Relaxed structures: CaMg8Y3

In CaMg8Y3, one Y atom in 9 (next to 3 Ca, 12 Mg and 1 Y) was replaced by Ti or La. All runs used one cell of 36 atoms, in which the atoms and the lattice relaxed.

CaMg8Y3 (P3m1), relaxed in r2SCAN+D3(BJ)-ATM:
{"group": "P3m1", "cell": {"a": 6.056, "c": 9.869}, "sites": [["Ca", "1a", 0, 0, 0.9985], ["Mg", "1b", "1/3", "2/3", 0.4326], ["Mg", "1b", "1/3", "2/3", 0.9335], ["Mg", "3d", 0.1637, 0.3273, 0.6822], ["Mg", "3d", 0.5043, 0.0085, 0.1872], ["Y", "1a", 0, 0, 0.3763], ["Y", "1c", "2/3", "1/3", 0.4983], ["Y", "1c", "2/3", "1/3", 0.8671]]}

CaMg8Y3 (P3m1), relaxed in HSE06:
{"group": "P3m1", "cell": {"a": 6.103, "c": 9.946}, "sites": [["Ca", "1a", 0, 0, 0.999], ["Mg", "1c", "2/3", "1/3", 0.4321], ["Mg", "1c", "2/3", "1/3", 0.9334], ["Mg", "3d", 0.0092, 0.5046, 0.1875], ["Mg", "3d", 0.3272, 0.1636, 0.682], ["Y", "1a", 0, 0, 0.378], ["Y", "1b", "1/3", "2/3", 0.4974], ["Y", "1b", "1/3", "2/3", 0.866]]}

Ti substituting for Y (next to 3 Ca, 12 Mg and 1 Y) in CaMg8Y3 (P3m1), 1 in 9, spin-polarized, relaxed in r2SCAN (doubtful):
{"group": "P31m", "cell": {"a": 10.518, "c": 9.852}, "sites": [["Ca", "3c", 0, 0.6753, 0.9949], ["Mg", "3c", 0, 0.1614, 0.1866], ["Mg", "3c", 0, 0.3313, 0.9333], ["Mg", "3c", 0, 0.3338, 0.4337], ["Mg", "3c", 0, 0.5032, 0.6837], ["Mg", "6d", 0.1622, 0.8324, 0.6839], ["Mg", "6d", 0.1707, 0.5035, 0.1866], ["Ti", "1a", 0, 0, 0.8491], ["Y", "1a", 0, 0, 0.5066], ["Y", "2b", "1/3", "2/3", 0.4994], ["Y", "2b", "1/3", "2/3", 0.869], ["Y", "3c", 0, 0.666, 0.377]]}

Ti substituting for Y (next to 3 Ca, 12 Mg and 1 Y) in CaMg8Y3 (P3m1), 1 in 9, spin-polarized, relaxed in PBEsol:
{"group": "P31m", "cell": {"a": 10.415, "c": 9.763}, "sites": [["Ca", "3c", 0, 0.6746, 0.9953], ["Mg", "3c", 0, 0.1613, 0.187], ["Mg", "3c", 0, 0.3296, 0.9332], ["Mg", "3c", 0, 0.334, 0.4338], ["Mg", "3c", 0, 0.5035, 0.6838], ["Mg", "6d", 0.1614, 0.8325, 0.6839], ["Mg", "6d", 0.1709, 0.5039, 0.1866], ["Ti", "1a", 0, 0, 0.8451], ["Y", "1a", 0, 0, 0.5061], ["Y", "2b", "1/3", "2/3", 0.5009], ["Y", "2b", "1/3", "2/3", 0.8682], ["Y", "3c", 0, 0.6651, 0.3772]]}

Ti substituting for Y (next to 3 Ca, 12 Mg and 1 Y) in CaMg8Y3 (P3m1), 1 in 9, spin-polarized, relaxed in r2SCAN+D3(BJ)-ATM:
{"group": "P31m", "cell": {"a": 10.458, "c": 9.795}, "sites": [["Ca", "3c", 0, 0.3251, 0.995], ["Mg", "3c", 0, 0.4969, 0.6838], ["Mg", "3c", 0, 0.6664, 0.4336], ["Mg", "3c", 0, 0.6691, 0.9333], ["Mg", "3c", 0, 0.8386, 0.186], ["Mg", "6d", 0.1621, 0.3297, 0.6841], ["Mg", "6d", 0.1707, 0.6672, 0.1864], ["Ti", "1a", 0, 0, 0.8509], ["Y", "1a", 0, 0, 0.5064], ["Y", "2b", "1/3", "2/3", 0.4999], ["Y", "2b", "1/3", "2/3", 0.8692], ["Y", "3c", 0, 0.3341, 0.3764]]}

Ti substituting for Y (next to 3 Ca, 12 Mg and 1 Y) in CaMg8Y3 (P3m1), 1 in 9, spin-polarized, relaxed in HSE06:
{"group": "P31m", "cell": {"a": 10.555, "c": 9.871}, "sites": [["Ca", "3c", 0, 0.6766, 0.9952], ["Mg", "3c", 0, 0.1615, 0.1879], ["Mg", "3c", 0, 0.3344, 0.9338], ["Mg", "3c", 0, 0.335, 0.4336], ["Mg", "3c", 0, 0.5038, 0.6838], ["Mg", "6d", 0.1626, 0.8323, 0.6837], ["Mg", "6d", 0.1713, 0.5035, 0.1868], ["Ti", "1a", 0, 0, 0.8467], ["Y", "1a", 0, 0, 0.5038], ["Y", "2b", "1/3", "2/3", 0.4966], ["Y", "2b", "1/3", "2/3", 0.8681], ["Y", "3c", 0, 0.6661, 0.3792]]}

La substituting for Y (next to 3 Ca, 12 Mg and 1 Y) in CaMg8Y3 (P3m1), 1 in 9, relaxed in r2SCAN:
{"group": "P31m", "cell": {"a": 10.573, "c": 9.95}, "sites": [["Ca", "3c", 0, 0.3346, 0.0003], ["La", "1a", 0, 0, 0.1336], ["Mg", "3c", 0, 0.4962, 0.319], ["Mg", "3c", 0, 0.6631, 0.0666], ["Mg", "3c", 0, 0.6657, 0.5675], ["Mg", "3c", 0, 0.837, 0.8089], ["Mg", "6d", 0.1659, 0.3368, 0.3193], ["Mg", "6d", 0.1711, 0.6668, 0.8127], ["Y", "1a", 0, 0, 0.4996], ["Y", "2b", "1/3", "2/3", 0.1335], ["Y", "2b", "1/3", "2/3", 0.5037], ["Y", "3c", 0, 0.3321, 0.6234]]}

La substituting for Y (next to 3 Ca, 12 Mg and 1 Y) in CaMg8Y3 (P3m1), 1 in 9, relaxed in PBEsol:
{"group": "P31m", "cell": {"a": 10.481, "c": 9.846}, "sites": [["Ca", "3c", 0, 0.3346, 0.0003], ["La", "1a", 0, 0, 0.1353], ["Mg", "3c", 0, 0.4961, 0.319], ["Mg", "3c", 0, 0.6635, 0.0667], ["Mg", "3c", 0, 0.6657, 0.5671], ["Mg", "3c", 0, 0.8373, 0.8094], ["Mg", "6d", 0.1655, 0.3365, 0.3192], ["Mg", "6d", 0.1713, 0.667, 0.8126], ["Y", "1a", 0, 0, 0.4995], ["Y", "2b", "1/3", "2/3", 0.1354], ["Y", "2b", "1/3", "2/3", 0.5039], ["Y", "3c", 0, 0.3321, 0.6216]]}

La substituting for Y (next to 3 Ca, 12 Mg and 1 Y) in CaMg8Y3 (P3m1), 1 in 9, relaxed in r2SCAN+D3(BJ)-ATM:
{"group": "P31m", "cell": {"a": 10.516, "c": 9.893}, "sites": [["Ca", "3c", 0, 0.6656, 0.9996], ["La", "1a", 0, 0, 0.8669], ["Mg", "3c", 0, 0.163, 0.191], ["Mg", "3c", 0, 0.3343, 0.4326], ["Mg", "3c", 0, 0.3369, 0.9334], ["Mg", "3c", 0, 0.5039, 0.6812], ["Mg", "6d", 0.1659, 0.8291, 0.6809], ["Mg", "6d", 0.171, 0.5042, 0.1871], ["Y", "1a", 0, 0, 0.5009], ["Y", "2b", "1/3", "2/3", 0.4963], ["Y", "2b", "1/3", "2/3", 0.8664], ["Y", "3c", 0, 0.6679, 0.3764]]}

La substituting for Y (next to 3 Ca, 12 Mg and 1 Y) in CaMg8Y3 (P3m1), 1 in 9, relaxed in HSE06:
{"group": "P31m", "cell": {"a": 10.597, "c": 9.977}, "sites": [["Ca", "3c", 0, 0.335, 0.9997], ["La", "1a", 0, 0, 0.1344], ["Mg", "3c", 0, 0.4961, 0.3192], ["Mg", "3c", 0, 0.6635, 0.0667], ["Mg", "3c", 0, 0.6658, 0.568], ["Mg", "3c", 0, 0.8373, 0.8091], ["Mg", "6d", 0.1655, 0.3365, 0.3192], ["Mg", "6d", 0.1713, 0.6666, 0.8124], ["Y", "1a", 0, 0, 0.502], ["Y", "2b", "1/3", "2/3", 0.1343], ["Y", "2b", "1/3", "2/3", 0.5041], ["Y", "3c", 0, 0.332, 0.6219]]}
